Relaxed structures: ScZnGaAl

In ScZnGaAl, every Zn atom was replaced by Li, Cd, In or Hg. Each began in the structure of ScZnGaAl, and the atoms and the lattice relaxed within its symmetry.

ScZnGaAl (Pmmm), relaxed in AM05 (VASP):
{"group": "Pmmm", "cell": {"a": 3.984, "b": 4.015, "c": 4.071}, "sites": [["Al", "1g", 0, 0.5, 0.5], ["Ga", "1f", 0.5, 0.5, 0], ["Sc", "1a", 0, 0, 0], ["Zn", "1d", 0.5, 0, 0.5]]}

ScZnGaAl (Pmmm), relaxed in r2SCAN+SOC (our DFT code):
{"group": "Pmmm", "cell": {"a": 4.002, "b": 4.041, "c": 4.096}, "sites": [["Al", "1g", 0, 0.5, 0.5], ["Ga", "1f", 0.5, 0.5, 0], ["Sc", "1a", 0, 0, 0], ["Zn", "1d", 0.5, 0, 0.5]]}

ScZnGaAl (Pmmm), relaxed in HISS (our DFT code):
{"group": "Pmmm", "cell": {"a": 4.029, "b": 4.055, "c": 4.087}, "sites": [["Al", "1g", 0, 0.5, 0.5], ["Ga", "1f", 0.5, 0.5, 0], ["Sc", "1a", 0, 0, 0], ["Zn", "1d", 0.5, 0, 0.5]]}

ScLiGaAl (Pmmm), relaxed in PBEsol (our DFT code):
{"group": "Pmmm", "cell": {"a": 3.963, "b": 4.109, "c": 4.134}, "sites": [["Al", "1g", 0, 0.5, 0.5], ["Ga", "1f", 0.5, 0.5, 0], ["Li", "1d", 0.5, 0, 0.5], ["Sc", "1a", 0, 0, 0]]}

ScLiGaAl (Pmmm), relaxed in AM05 (VASP):
{"group": "Pmmm", "cell": {"a": 3.958, "b": 4.121, "c": 4.132}, "sites": [["Al", "1g", 0, 0.5, 0.5], ["Ga", "1f", 0.5, 0.5, 0], ["Li", "1d", 0.5, 0, 0.5], ["Sc", "1a", 0, 0, 0]]}

ScLiGaAl (Pmmm), relaxed in r2SCAN+SOC (our DFT code):
{"group": "Pmmm", "cell": {"a": 3.986, "b": 4.148, "c": 4.155}, "sites": [["Al", "1g", 0, 0.5, 0.5], ["Ga", "1f", 0.5, 0.5, 0], ["Li", "1d", 0.5, 0, 0.5], ["Sc", "1a", 0, 0, 0]]}

ScLiGaAl (Pmmm), relaxed in HSE06 (our DFT code):
{"group": "Pmmm", "cell": {"a": 3.996, "b": 4.125, "c": 4.19}, "sites": [["Al", "1g", 0, 0.5, 0.5], ["Ga", "1d", 0.5, 0, 0.5], ["Li", "1f", 0.5, 0.5, 0], ["Sc", "1a", 0, 0, 0]]}

ScCdGaAl (Pmmm), relaxed in PBEsol (our DFT code):
{"group": "Pmmm", "cell": {"a": 4.092, "b": 4.149, "c": 4.233}, "sites": [["Al", "1d", 0.5, 0, 0.5], ["Cd", "1g", 0, 0.5, 0.5], ["Ga", "1f", 0.5, 0.5, 0], ["Sc", "1a", 0, 0, 0]]}

ScCdGaAl (Pmmm), relaxed in AM05 (VASP):
{"group": "Pmmm", "cell": {"a": 4.095, "b": 4.153, "c": 4.233}, "sites": [["Al", "1d", 0.5, 0, 0.5], ["Cd", "1g", 0, 0.5, 0.5], ["Ga", "1f", 0.5, 0.5, 0], ["Sc", "1a", 0, 0, 0]]}

ScCdGaAl (Pmmm), relaxed in r2SCAN+SOC (our DFT code):
{"group": "Pmmm", "cell": {"a": 4.126, "b": 4.177, "c": 4.261}, "sites": [["Al", "1d", 0.5, 0, 0.5], ["Cd", "1g", 0, 0.5, 0.5], ["Ga", "1f", 0.5, 0.5, 0], ["Sc", "1a", 0, 0, 0]]}

ScCdGaAl (Pmmm), relaxed in HSE06 (our DFT code):
{"group": "Pmmm", "cell": {"a": 4.162, "b": 4.202, "c": 4.25}, "sites": [["Al", "1d", 0.5, 0, 0.5], ["Cd", "1g", 0, 0.5, 0.5], ["Ga", "1f", 0.5, 0.5, 0], ["Sc", "1a", 0, 0, 0]]}

ScInGaAl (Pmmm), relaxed in PBEsol (our DFT code):
{"group": "Pmmm", "cell": {"a": 4.145, "b": 4.185, "c": 4.258}, "sites": [["Al", "1d", 0.5, 0, 0.5], ["Ga", "1f", 0.5, 0.5, 0], ["In", "1g", 0, 0.5, 0.5], ["Sc", "1a", 0, 0, 0]]}

ScInGaAl (Pmmm), relaxed in AM05 (VASP):
{"group": "Pmmm", "cell": {"a": 4.143, "b": 4.184, "c": 4.254}, "sites": [["Al", "1d", 0.5, 0, 0.5], ["Ga", "1f", 0.5, 0.5, 0], ["In", "1g", 0, 0.5, 0.5], ["Sc", "1a", 0, 0, 0]]}

ScInGaAl (Pmmm), relaxed in r2SCAN+SOC (our DFT code):
{"group": "Pmmm", "cell": {"a": 4.172, "b": 4.21, "c": 4.282}, "sites": [["Al", "1d", 0.5, 0, 0.5], ["Ga", "1f", 0.5, 0.5, 0], ["In", "1g", 0, 0.5, 0.5], ["Sc", "1a", 0, 0, 0]]}

ScInGaAl (Pmmm), relaxed in HSE06 (our DFT code):
{"group": "Pmmm", "cell": {"a": 4.165, "b": 4.223, "c": 4.31}, "sites": [["Al", "1d", 0.5, 0, 0.5], ["Ga", "1f", 0.5, 0.5, 0], ["In", "1g", 0, 0.5, 0.5], ["Sc", "1a", 0, 0, 0]]}

ScHgGaAl (Pmmm), relaxed in PBEsol (our DFT code):
{"group": "Pmmm", "cell": {"a": 4.103, "b": 4.109, "c": 4.271}, "sites": [["Al", "1d", 0.5, 0, 0.5], ["Ga", "1f", 0.5, 0.5, 0], ["Hg", "1g", 0, 0.5, 0.5], ["Sc", "1a", 0, 0, 0]]}

ScHgGaAl (Pmmm), relaxed in AM05 (VASP):
{"group": "Pmmm", "cell": {"a": 4.103, "b": 4.113, "c": 4.269}, "sites": [["Al", "1d", 0.5, 0, 0.5], ["Ga", "1f", 0.5, 0.5, 0], ["Hg", "1g", 0, 0.5, 0.5], ["Sc", "1a", 0, 0, 0]]}

ScHgGaAl (Pmmm), relaxed in r2SCAN+SOC (our DFT code):
{"group": "Pmmm", "cell": {"a": 4.118, "b": 4.13, "c": 4.292}, "sites": [["Al", "1g", 0, 0.5, 0.5], ["Ga", "1f", 0.5, 0.5, 0], ["Hg", "1d", 0.5, 0, 0.5], ["Sc", "1a", 0, 0, 0]]}

ScHgGaAl (Pmmm), relaxed in HISS (our DFT code):
{"group": "Pmmm", "cell": {"a": 4.138, "b": 4.163, "c": 4.262}, "sites": [["Al", "1d", 0.5, 0, 0.5], ["Ga", "1f", 0.5, 0.5, 0], ["Hg", "1g", 0, 0.5, 0.5], ["Sc", "1a", 0, 0, 0]]}

ScHgGaAl (Pmmm), relaxed in HSE06 (our DFT code):
{"group": "Pmmm", "cell": {"a": 4.148, "b": 4.175, "c": 4.276}, "sites": [["Al", "1d", 0.5, 0, 0.5], ["Ga", "1f", 0.5, 0.5, 0], ["Hg", "1g", 0, 0.5, 0.5], ["Sc", "1a", 0, 0, 0]]}

ScHgGaAl (Pmmm), relaxed in LDA (CP2K):
{"group": "Pmmm", "cell": {"a": 4.059, "b": 4.066, "c": 4.228}, "sites": [["Al", "1d", 0.5, 0, 0.5], ["Ga", "1f", 0.5, 0.5, 0], ["Hg", "1g", 0, 0.5, 0.5], ["Sc", "1a", 0, 0, 0]]}

ScCdGaAl (Pmmm), held on the lattice of ScZnGaAl, relaxed in r2SCAN (our DFT code):
{"group": "Pmmm", "cell": {"a": 4.001, "b": 4.043, "c": 4.095}, "sites": [["Al", "1g", 0, 0.5, 0.5], ["Cd", "1d", 0.5, 0, 0.5], ["Ga", "1f", 0.5, 0.5, 0], ["Sc", "1a", 0, 0, 0]]}

ScCdGaAl (Pmmm), held on the lattice of ScZnGaAl, relaxed in PBEsol (our DFT code):
{"group": "Pmmm", "cell": {"a": 3.98, "b": 4.014, "c": 4.072}, "sites": [["Al", "1g", 0, 0.5, 0.5], ["Cd", "1d", 0.5, 0, 0.5], ["Ga", "1f", 0.5, 0.5, 0], ["Sc", "1a", 0, 0, 0]]}

ScCdGaAl (Pmmm), held on the lattice of ScZnGaAl, relaxed in AM05 (VASP):
{"group": "Pmmm", "cell": {"a": 3.984, "b": 4.016, "c": 4.071}, "sites": [["Al", "1g", 0, 0.5, 0.5], ["Cd", "1d", 0.5, 0, 0.5], ["Ga", "1f", 0.5, 0.5, 0], ["Sc", "1a", 0, 0, 0]]}

ScCdGaAl (Pmmm), held on the lattice of ScZnGaAl, relaxed in r2SCAN+SOC (our DFT code):
{"group": "Pmmm", "cell": {"a": 4.002, "b": 4.04, "c": 4.096}, "sites": [["Al", "1g", 0, 0.5, 0.5], ["Cd", "1d", 0.5, 0, 0.5], ["Ga", "1f", 0.5, 0.5, 0], ["Sc", "1a", 0, 0, 0]]}

ScCdGaAl (Pmmm), held on the lattice of ScZnGaAl, relaxed in HSE06 (our DFT code):
{"group": "Pmmm", "cell": {"a": 4.045, "b": 4.068, "c": 4.101}, "sites": [["Al", "1g", 0, 0.5, 0.5], ["Cd", "1d", 0.5, 0, 0.5], ["Ga", "1f", 0.5, 0.5, 0], ["Sc", "1a", 0, 0, 0]]}
